Relaxed structures: Sr3PtPd8

One point defect at a time was put into Sr3PtPd8: Sr vacancy (16-fold site); Pt-on-Pd antisite (6-fold site); Sr interstitial. The perfect cell has 36 atoms. Its lattice was held, and the atoms relaxed.

Sr3PtPd8 (C2/m), relaxed in r2SCAN:
{"group": "C2/m", "cell": {"a": 9.475, "b": 5.471, "c": 9.477, "beta": 109.47}, "sites": [["Pd", "4i", 0.0838, 0.5, 0.2505], ["Pd", "4i", 0.1679, 0.5, 0.0036], ["Pd", "8j", 0.1668, 0.2494, 0.7495], ["Pt", "2d", 0, 0.5, 0.5], ["Sr", "2a", 0, 0, 0], ["Sr", "4i", 0.1402, 0, 0.4207]]}

Sr3PtPd8 (C2/m), relaxed in PBEsol:
{"group": "C2/m", "cell": {"a": 9.387, "b": 5.42, "c": 9.389, "beta": 109.47}, "sites": [["Pd", "4i", 0.0838, 0.5, 0.2502], ["Pd", "4i", 0.1677, 0.5, 0.003], ["Pd", "8j", 0.1669, 0.2493, 0.7497], ["Pt", "2d", 0, 0.5, 0.5], ["Sr", "2a", 0, 0, 0], ["Sr", "4i", 0.1404, 0, 0.4212]]}

A neutral Sr vacancy (16-fold site) in Sr3PtPd8 (C2/m), 36-atom cell, relaxed in r2SCAN:
35
Lattice="-2.7353 1.5792 8.9348 0 -9.4754 0 8.2059 -4.7377 0" pbc="T T T"
Pd 2.709 -7.879 0.035
Pd 8.178 -7.882 0.035
Pd 5.527 -3.191 0.039
Sr 0.014 -0.008 0.266
Pd 2.736 -9.482 2.246
Pd 4.082 -7.111 2.218
Pd -0.007 -4.717 2.218
Pd 1.374 -2.366 2.246
Pd 4.132 -2.386 2.215
Pd 6.855 -11.849 2.264
Pd 1.356 -7.098 2.252
Pd 6.825 -7.101 2.252
Pd 5.483 -4.75 2.264
Sr 5.469 -9.477 3.782
Sr 2.736 -4.736 3.782
Pt 5.392 -6.36 4.468
Pt -0.001 -6.227 4.468
Pt 2.814 -1.625 4.457
Sr 2.479 -8.046 5.038
Sr 0.001 -2.862 5.038
Sr 5.708 -3.296 5.093
Pd 4.144 -10.304 6.678
Pd 0.005 -7.874 6.744
Pd 5.415 -7.911 6.686
Pd 4.058 -5.571 6.683
Pd -1.353 -5.466 6.683
Pd 1.352 -5.472 6.686
Pd 2.789 -3.174 6.678
Pd -1.385 -0.805 6.744
Pd 1.393 -0.804 6.749
Pd 5.464 -9.489 8.896
Sr 2.724 -7.901 8.911
Pd 2.744 -4.725 8.896
Sr -0.002 -3.146 8.911
Pd -0.006 0.003 8.917

A neutral Sr vacancy (16-fold site) in Sr3PtPd8 (C2/m), 36-atom cell, relaxed in PBEsol:
35
Lattice="-2.7098 1.5645 8.8519 0 -9.3869 0 8.1293 -4.6935 0" pbc="T T T"
Pd 2.689 -7.812 0.031
Pd 8.11 -7.809 0.031
Pd 5.463 -3.154 0.034
Sr 0.01 -0.006 0.233
Pd 6.789 -11.741 2.239
Pd 2.706 -9.392 2.225
Pd 1.345 -7.037 2.229
Pd 4.046 -7.045 2.199
Pd 6.766 -7.033 2.229
Pd -0.005 -4.675 2.199
Pd 5.433 -4.702 2.239
Pd 4.089 -2.361 2.197
Pd 1.357 -2.341 2.225
Sr 5.418 -9.388 3.747
Sr 2.71 -4.692 3.747
Pt 5.355 -6.294 4.426
Pt -0.001 -6.184 4.426
Pt 2.774 -1.602 4.418
Sr 2.484 -7.954 5.001
Sr 5.631 -3.251 5.046
Sr 0.001 -2.868 5.001
Pd 4.1 -10.202 6.622
Pd 5.372 -7.835 6.628
Pd 4.026 -5.512 6.625
Pd -1.343 -5.424 6.625
Pd 1.342 -5.428 6.628
Pd 2.756 -3.143 6.622
Pd 0.004 -7.805 6.673
Pd -1.368 -0.794 6.673
Pd 1.375 -0.794 6.678
Pd 5.415 -9.398 8.819
Sr 2.701 -7.826 8.833
Pd 2.717 -4.684 8.819
Sr -0.001 -3.12 8.833
Pd -0.006 0.003 8.835

A neutral Pt-on-Pd antisite (6-fold site) in Sr3PtPd8 (C2/m), 36-atom cell, relaxed in r2SCAN:
36
Lattice="-2.7353 1.5792 8.9348 0 -9.4754 0 8.2059 -4.7377 0" pbc="T T T"
Pd 2.727 -7.856 0.033
Pd 8.167 -7.909 0.033
Pd 5.518 -3.186 0.031
Sr 0.016 -0.009 0.002
Pd 2.735 -9.47 2.205
Pd 4.1 -7.102 2.244
Pd -0.006 -4.737 2.244
Pd 1.363 -2.372 2.205
Pd 4.106 -2.371 2.199
Pd 6.837 -11.849 2.252
Pd 1.372 -7.103 2.251
Pd 6.837 -7.111 2.251
Pd 5.474 -4.734 2.252
Sr 5.463 -9.479 3.755
Sr 2.735 -4.73 3.755
Sr 0.007 -0.004 3.766
Pt 0 -6.318 4.479
Pt 5.472 -6.316 4.479
Pt 2.733 -1.578 4.455
Sr 2.736 -7.895 5.179
Sr -0.001 -3.159 5.179
Sr 5.472 -3.159 5.179
Pd 4.109 -10.264 6.687
Pd 0.001 -7.898 6.711
Pd 5.47 -7.904 6.698
Pd -1.373 -5.522 6.696
Pd 1.374 -5.523 6.698
Pd 4.096 -5.526 6.696
Pd 2.737 -3.165 6.687
Pd -1.366 -0.79 6.711
Pd 1.369 -0.79 6.707
Pd 5.466 -9.482 8.907
Sr 2.721 -7.903 8.934
Pd 2.739 -4.73 8.907
Sr -0.001 -3.143 8.934
Pt 0 0 8.89

A neutral Pt-on-Pd antisite (6-fold site) in Sr3PtPd8 (C2/m), 36-atom cell, relaxed in PBEsol:
36
Lattice="-2.7098 1.5645 8.8519 0 -9.3869 0 8.1293 -4.6935 0" pbc="T T T"
Sr 5.415 -9.389 -0.001
Pd 2.704 -7.8 0.028
Pd 8.107 -7.829 0.028
Sr 2.709 -4.688 -0.001
Pd 5.45 -3.146 0.026
Sr 0.006 -0.003 0.002
Pd 6.772 -11.738 2.226
Pd 2.71 -9.382 2.19
Pd 1.359 -7.039 2.224
Pd 4.061 -7.038 2.22
Pd 6.775 -7.045 2.224
Pd -0.004 -4.692 2.22
Pd 5.422 -4.69 2.226
Pd 1.35 -2.349 2.19
Pd 4.068 -2.349 2.184
Sr 5.414 -9.39 3.726
Sr 2.709 -4.688 3.726
Sr 0.005 -0.003 3.735
Pt 0 -6.26 4.434
Pt 5.421 -6.257 4.434
Pt 2.707 -1.563 4.418
Sr 2.71 -7.821 5.126
Sr -0.001 -3.13 5.126
Sr 5.42 -3.129 5.126
Pd 4.071 -10.167 6.63
Pd 0.001 -7.825 6.649
Pd 5.419 -7.83 6.638
Pd -1.36 -5.471 6.636
Pd 1.361 -5.471 6.638
Pd 4.058 -5.474 6.636
Pd 2.711 -3.135 6.63
Pd -1.353 -0.782 6.649
Pd 1.355 -0.782 6.647
Pd 5.416 -9.392 8.828
Pd 2.712 -4.688 8.828
Pt -0.001 0 8.815

A neutral Sr interstitial in Sr3PtPd8 (C2/m), 36-atom cell, relaxed in r2SCAN:
{"group": "C2/m", "cell": {"a": 9.475, "b": 16.412, "c": 9.477, "beta": 109.47}, "sites": [["Pd", "4i", 0.075, 0, 0.7314], ["Pd", "4i", 0.1954, 0, 0.5011], ["Pd", "8j", 0.0875, 0.3303, 0.7588], ["Pd", "8j", 0.1558, 0.3426, 0.5046], ["Pd", "8j", 0.1597, 0.0857, 0.241], ["Pd", "8j", 0.169, 0.2496, 0.2589], ["Pd", "8j", 0.1719, 0.4131, 0.248], ["Pt", "2a", 0, 0, 0], ["Pt", "4g", 0, 0.3324, 0], ["Sr", "4h", 0, 0.1659, 0.5], ["Sr", "4i", 0.0496, 0.5, 0.6531], ["Sr", "4i", 0.1675, 0.5, 0.9791], ["Sr", "8j", 0.1368, 0.1697, 0.9192]]}

A neutral Sr interstitial in Sr3PtPd8 (C2/m), 36-atom cell, relaxed in PBEsol:
{"group": "C2/m", "cell": {"a": 9.387, "b": 16.259, "c": 9.389, "beta": 109.47}, "sites": [["Pd", "4i", 0.0756, 0, 0.2327], ["Pd", "4i", 0.1937, 0, 0.0013], ["Pd", "8j", 0.0875, 0.3303, 0.2583], ["Pd", "8j", 0.1566, 0.342, 0.0041], ["Pd", "8j", 0.1601, 0.0857, 0.7417], ["Pd", "8j", 0.1689, 0.2497, 0.7588], ["Pd", "8j", 0.1714, 0.4134, 0.7474], ["Pt", "2c", 0, 0, 0.5], ["Pt", "4h", 0, 0.3319, 0.5], ["Sr", "4g", 0, 0.1659, 0], ["Sr", "4i", 0.0495, 0.5, 0.152], ["Sr", "4i", 0.1659, 0.5, 0.4764], ["Sr", "8j", 0.1374, 0.1693, 0.4198]]}
